Relaxed structures: RuSi

The crystal structure of RuSi was changed from P213 to zinc blende or CsCl type. The composition was held, and the atoms and the lattice relaxed within each structure's symmetry.

RuSi (F-43m), unstable to distortion according to a learned potential, relaxed in LDA:
{"group": "F-43m", "cell": {"a": 5.22}, "sites": [["Ru", "4a", 0, 0, 0], ["Si", "4d", 0.25, 0.25, 0.75]]}

RuSi (Pm-3m), relaxed in LDA:
{"group": "Pm-3m", "cell": {"a": 2.893}, "sites": [["Ru", "1a", 0, 0, 0], ["Si", "1b", 0.5, 0.5, 0.5]]}
